Crystal record: CuGaS2 (Pmn21)

This crystal was modelled from InGaS2 (Pmn21; itself made from InS by substitution) by replacing In by Cu.

PBEsol: plane-wave DFT (our DFT code), gave the structure
RPBE+D3: plane-wave DFT (VASP), relaxed for itself

Computing times, on virtual CPUs of a shared Intel Xeon (Granite Rapids) server
Method | k-points | One run
PBEsol (our DFT code) | 10×9×4 | 2.2 min on 1 CPU
RPBE+D3 (VASP) | 10×9×4 | not given
HSE06 (our DFT code) | 6×5×2 | 2.4 min on 2 CPUs
One run is the wall time to compute the 8-atom cell from scratch, at fixed geometry with those k-points, plus any analysis of its bands, orbitals and charges, which differs between methods.

The cell's proportions changed by 33% as it relaxed. The relaxed crystal lies within 0.1 Å of the higher symmetry I4mm. In a test of crystals so near a higher symmetry, about one in twenty had stopped over 1 meV per atom short of its minimum. The density of states is a broadened average over interpolated bands, and can be 20% or more from the value at the Fermi level itself. The formation energy's elemental references include the S8 molecule.

data_CuGaS2
_symmetry_space_group_name_H-M 'Pmn21'
_symmetry_Int_Tables_number 31
_cell_length_a 3.457
_cell_length_b 3.456
_cell_length_c 10.439
_cell_angle_alpha 90
_cell_angle_beta 90
_cell_angle_gamma 90
loop_
_atom_site_label
_atom_site_fract_x
_atom_site_fract_y
_atom_site_fract_z
S1 0 0.748 0.3501
S2 0 0.7516 0.6393
Ga1 0 0.752 0.8807
Cu1 0 0.7491 0.13

Method | Formation energy (eV/atom) | Volume per atom (Å³) | Density of states within 0.4 eV of E_F (states/eV per atom)
PBEsol | −0.260 | 15.59 | 0.33
RPBE+D3 | −0.289 | 16.22 | 0.35

It has no band gap in PBEsol, and the states at the Fermi level are mainly S p and Cu d. r2SCAN in our DFT code has no result, as its relaxation didn't settle in 14 steps. The machine-learned potential PET-MAD-S 1.6 has no result, as it relaxes the crystal to another structure.

A sample of this composition has been made, with a cell that fits I-42d (Romero et al., 2011).

At 0 K, PBEsol finds no imaginary vibration at the zone centre.